Relaxed structures: Ga2Al2N3As

Shear strain was applied to Ga2Al2N3As between [0001] and [1-100]. The strain is the decrease of the right angle between them, in hundredths of a radian. Indices refer to the conventional cell of the ordered crystal (P3m1). Only the atoms relaxed in the strained cells.

Ga2Al2N3As (P3m1), +1.2% shear strain between [0001] and [1-100], relaxed in PBE (VASP):
{"group": "Cm", "cell": {"a": 5.802, "b": 3.35, "c": 11.35, "beta": 90.69}, "sites": [["Al", "2a", 0.3322, 0, 0.5122], ["Al", "2a", 0.3354, 0, 0.9534], ["As", "2a", 0.0043, 0, 0.0703], ["Ga", "2a", 0.0005, 0, 0.7335], ["Ga", "2a", 0.4963, 0.5, 0.2912], ["N", "2a", 0.3306, 0, 0.3436], ["N", "2a", 0.3347, 0, 0.7871], ["N", "2a", 0.4994, 0.5, 0.5586]]}

Ga2Al2N3As (P3m1), +2.4% shear strain between [0001] and [1-100], relaxed in PBE (VASP):
{"group": "Cm", "cell": {"a": 5.802, "b": 3.35, "c": 11.351, "beta": 91.38}, "sites": [["Al", "2a", 0.3309, 0, 0.5122], ["Al", "2a", 0.3381, 0, 0.9535], ["As", "2a", 0.009, 0, 0.0704], ["Ga", "2a", 0.0009, 0, 0.7335], ["Ga", "2a", 0.4921, 0.5, 0.2912], ["N", "2a", 0.3276, 0, 0.3436], ["N", "2a", 0.3361, 0, 0.7871], ["N", "2a", 0.4986, 0.5, 0.5586]]}

Ga2Al2N3As (P3m1), +3.6% shear strain between [0001] and [1-100], relaxed in PBE (VASP):
{"group": "Cm", "cell": {"a": 5.803, "b": 3.35, "c": 11.352, "beta": 92.06}, "sites": [["Al", "2a", 0.3298, 0, 0.5122], ["Al", "2a", 0.3401, 0, 0.9535], ["As", "2a", 0.013, 0, 0.0707], ["Ga", "2a", 0.0016, 0, 0.7335], ["Ga", "2a", 0.4882, 0.5, 0.2911], ["N", "2a", 0.3248, 0, 0.3435], ["N", "2a", 0.3377, 0, 0.7871], ["N", "2a", 0.4981, 0.5, 0.5585]]}
